Computed properties of CsKLaBiSe4 (P2/m)

This crystal was built from Cs2LaBiSe4 (P2/m) by replacing 50% of the Cs by K in an ordered pattern.

Method
VASP relaxed the cell in r2SCAN, with PBE PAW potentials (K_sv, Se, Cs_sv, La, Bi_d), a 450 eV cutoff, Gaussian smearing of 0.02 eV. A copy was also relaxed with the hybrid HSE06 (VASP).

Computing times, on virtual CPUs of a shared Intel Xeon server
Method | k-points | One run
r2SCAN (VASP) | 3×6×3 | 5.1 min on 1 CPU
LAK (VASP) | 3×6×3 | 3.1 min on 2 CPUs
TM (VASP) | 3×6×3 | 2.7 min on 2 CPUs
HSE06 (VASP) | 2×4×2 | 7.5 min on 16 CPUs
One run is the wall time to compute the 8-atom cell from scratch, at fixed geometry with those k-points, plus any analysis of its bands, orbitals and charges, which differs between methods. Semilocal runs correct the energies, forces and stresses of HSE06 (VASP) for a coarse k-mesh, and a single run's time leaves them out.

Spin-orbit coupling is left out of the properties listed below, though the crystal holds Bi. The HSE06 k-mesh is coarse, which can put its gap about 0.05 eV off.

Structure
The crystal is monoclinic (P2/m). Its primitive cell in JSON:
{"lattice_angstrom": [[7.6306, 0.0, 0.0042], [0.0, 4.3987, 0.0], [-2.553, 0.0, 8.0937]], "species": ["Se", "Se", "Se", "Se", "K", "Cs", "La", "Bi"], "fractional": [[0.2333, 0.0, 0.6977], [0.7667, 0.0, 0.3023], [0.2662, 0.5, 0.2981], [0.7338, 0.5, 0.7019], [0.0, 0.0, 0.0], [0.5, 0.5, 0.0], [0.0, 0.5, 0.5], [0.5, 0.0, 0.5]]}

Properties
Band gap (eV): r2SCAN gives 2.09, HSE06 gives 2.37
Formation energy (eV/atom): r2SCAN gives −1.482, HSE06 gives −1.413
Volume per atom (Å³): r2SCAN gives 33.96, HSE06 gives 33.82
Bulk modulus (GPa): r2SCAN gives 35

In r2SCAN the gap is indirect; the valence edge is mainly Se p; the conduction edge is mainly Bi p. The hybrid DD-RSH-CAM in the program VASP has no result, as it needs a permittivity, and no sound one was reached.

Stability
At 0 K, PBEsol in the program VASP finds no imaginary vibration at the zone centre, though the machine-learned potential SevenNet-0 finds it unstable, with imaginary vibration at the zone centre (down to 36i cm⁻¹). Its r2SCAN energy of mixing from Cs2LaBiSe4 and K2LaBiSe4 in the P2/m structure is +24 meV/atom.